Relaxed structures: Ni5Al2Ge

In Ni5Al2Ge, one Ge atom in 4 was replaced by Si, Ga or As. All runs used one cell of 32 atoms, in which the atoms and the lattice relaxed.

Si substituting for Ge in Ni5Al2Ge (C2/m), 1 in 4, relaxed in r2SCAN:
{"group": "C2/m", "cell": {"a": 10.483, "b": 10.487, "c": 7.108, "beta": 111.61}, "sites": [["Al", "4i", 0.1268, 0.5, 0.5085], ["Al", "4i", 0.1275, 0, 0.5083], ["Al", "8j", 0.1231, 0.2503, 0.4926], ["Ge", "2a", 0, 0, 0], ["Ge", "4e", 0.25, 0.25, 0], ["Ni", "4g", 0, 0.2518, 0], ["Ni", "4i", 0.2484, 0.5, 0.0005], ["Ni", "8j", 0.0611, 0.3767, 0.7516], ["Ni", "8j", 0.0621, 0.1253, 0.7479], ["Ni", "8j", 0.1854, 0.3767, 0.2489], ["Ni", "8j", 0.1881, 0.1253, 0.2515], ["Si", "2b", 0, 0.5, 0]]}

Si substituting for Ge in Ni5Al2Ge (C2/m), 1 in 4, relaxed in PBEsol:
{"group": "C2/m", "cell": {"a": 10.464, "b": 10.467, "c": 7.104, "beta": 111.58}, "sites": [["Al", "4i", 0.1268, 0.5, 0.5084], ["Al", "4i", 0.1274, 0, 0.5082], ["Al", "8j", 0.1232, 0.2504, 0.4927], ["Ge", "2a", 0, 0, 0], ["Ge", "4e", 0.25, 0.25, 0], ["Ni", "4g", 0, 0.2514, 0], ["Ni", "4i", 0.2487, 0.5, 0.0005], ["Ni", "8j", 0.0613, 0.3767, 0.752], ["Ni", "8j", 0.0622, 0.1253, 0.7482], ["Ni", "8j", 0.1853, 0.3766, 0.2485], ["Ni", "8j", 0.188, 0.1253, 0.2512], ["Si", "2b", 0, 0.5, 0]]}

Si substituting for Ge in Ni5Al2Ge (C2/m), 1 in 4, relaxed in HSE06:
{"group": "C2/m", "cell": {"a": 10.49, "b": 10.506, "c": 7.085, "beta": 111.69}, "sites": [["Al", "4i", 0.1271, 0.5, 0.5099], ["Al", "4i", 0.1279, 0, 0.51], ["Al", "8j", 0.1227, 0.2504, 0.4909], ["Ge", "2a", 0, 0, 0], ["Ge", "4e", 0.25, 0.25, 0], ["Ni", "4g", 0, 0.2511, 0], ["Ni", "4i", 0.249, 0.5, 0.0006], ["Ni", "8j", 0.0607, 0.3768, 0.7496], ["Ni", "8j", 0.0615, 0.1254, 0.7451], ["Ni", "8j", 0.1859, 0.3767, 0.2511], ["Ni", "8j", 0.1888, 0.1253, 0.2542], ["Si", "2b", 0, 0.5, 0]]}

Ga substituting for Ge in Ni5Al2Ge (C2/m), 1 in 4, relaxed in r2SCAN:
{"group": "C2/m", "cell": {"a": 10.523, "b": 10.522, "c": 7.11, "beta": 111.71}, "sites": [["Al", "4i", 0.1262, 0.5, 0.5045], ["Al", "4i", 0.1271, 0, 0.5087], ["Al", "8j", 0.123, 0.2499, 0.4921], ["Ga", "2b", 0, 0.5, 0], ["Ge", "2a", 0, 0, 0], ["Ge", "4e", 0.25, 0.25, 0], ["Ni", "4g", 0, 0.2502, 0], ["Ni", "4i", 0.2497, 0.5, 0.9997], ["Ni", "8j", 0.0616, 0.1246, 0.7483], ["Ni", "8j", 0.0628, 0.3744, 0.7468], ["Ni", "8j", 0.1881, 0.1244, 0.253], ["Ni", "8j", 0.1889, 0.3741, 0.252]]}

Ga substituting for Ge in Ni5Al2Ge (C2/m), 1 in 4, relaxed in PBEsol:
{"group": "C2/m", "cell": {"a": 10.496, "b": 10.495, "c": 7.111, "beta": 111.65}, "sites": [["Al", "4i", 0.1262, 0.5, 0.5045], ["Al", "4i", 0.127, 0, 0.5085], ["Al", "8j", 0.1231, 0.2499, 0.4924], ["Ga", "2b", 0, 0.5, 0], ["Ge", "2a", 0, 0, 0], ["Ge", "4e", 0.25, 0.25, 0], ["Ni", "4g", 0, 0.2501, 0], ["Ni", "4i", 0.2498, 0.5, 0.9997], ["Ni", "8j", 0.0617, 0.1247, 0.7486], ["Ni", "8j", 0.0629, 0.3744, 0.7474], ["Ni", "8j", 0.188, 0.1244, 0.2526], ["Ni", "8j", 0.1887, 0.3741, 0.2516]]}

Ga substituting for Ge in Ni5Al2Ge (C2/m), 1 in 4, relaxed in HSE06:
{"group": "C2/m", "cell": {"a": 10.553, "b": 10.547, "c": 7.078, "beta": 111.9}, "sites": [["Al", "4i", 0.1265, 0.5, 0.5058], ["Al", "4i", 0.1274, 0, 0.5103], ["Al", "8j", 0.1226, 0.2499, 0.4904], ["Ga", "2b", 0, 0.5, 0], ["Ge", "2a", 0, 0, 0], ["Ge", "4e", 0.25, 0.25, 0], ["Ni", "4g", 0, 0.25, 0], ["Ni", "4i", 0.2498, 0.5, 0.9995], ["Ni", "8j", 0.061, 0.1245, 0.746], ["Ni", "8j", 0.0624, 0.3741, 0.7439], ["Ni", "8j", 0.1886, 0.1243, 0.2554], ["Ni", "8j", 0.1898, 0.3738, 0.2547]]}

As substituting for Ge in Ni5Al2Ge (C2/m), 1 in 4, relaxed in r2SCAN (doubtful):
{"group": "C2/m", "cell": {"a": 10.463, "b": 10.468, "c": 7.187, "beta": 111.36}, "sites": [["Al", "4i", 0.127, 0, 0.507], ["Al", "4i", 0.1271, 0.5, 0.5096], ["Al", "8j", 0.1231, 0.2503, 0.4923], ["As", "2b", 0, 0.5, 0], ["Ge", "2a", 0, 0, 0], ["Ge", "4e", 0.25, 0.25, 0], ["Ni", "4g", 0, 0.2476, 0], ["Ni", "4i", 0.2474, 0, 0.9992], ["Ni", "8j", 0.0617, 0.3753, 0.7484], ["Ni", "8j", 0.0619, 0.1253, 0.7462], ["Ni", "8j", 0.1878, 0.3753, 0.2528], ["Ni", "8j", 0.1884, 0.1254, 0.2529]]}

As substituting for Ge in Ni5Al2Ge (C2/m), 1 in 4, relaxed in PBEsol:
{"group": "C2/m", "cell": {"a": 10.451, "b": 10.455, "c": 7.169, "beta": 111.39}, "sites": [["Al", "4i", 0.127, 0, 0.507], ["Al", "4i", 0.127, 0.5, 0.5091], ["Al", "8j", 0.1231, 0.2503, 0.4923], ["As", "2b", 0, 0.5, 0], ["Ge", "2a", 0, 0, 0], ["Ge", "4e", 0.25, 0.25, 0], ["Ni", "4g", 0, 0.2478, 0], ["Ni", "4i", 0.2476, 0, 0.9992], ["Ni", "8j", 0.0619, 0.3753, 0.7491], ["Ni", "8j", 0.062, 0.1253, 0.7468], ["Ni", "8j", 0.1876, 0.3753, 0.2519], ["Ni", "8j", 0.1884, 0.1254, 0.2524]]}

As substituting for Ge in Ni5Al2Ge (C2/m), 1 in 4, relaxed in HSE06:
{"group": "C2/m", "cell": {"a": 10.523, "b": 10.583, "c": 7.077, "beta": 111.8}, "sites": [["Al", "4i", 0.1275, 0.5, 0.5116], ["Al", "4i", 0.1278, 0, 0.5092], ["Al", "8j", 0.1226, 0.2505, 0.4907], ["As", "2b", 0, 0.5, 0], ["Ge", "2a", 0, 0, 0], ["Ge", "4e", 0.25, 0.25, 0], ["Ni", "4g", 0, 0.2464, 0], ["Ni", "4i", 0.246, 0, 0.9986], ["Ni", "8j", 0.0612, 0.1256, 0.743], ["Ni", "8j", 0.0612, 0.3759, 0.7483], ["Ni", "8j", 0.1874, 0.3756, 0.2531], ["Ni", "8j", 0.1893, 0.1256, 0.2555]]}
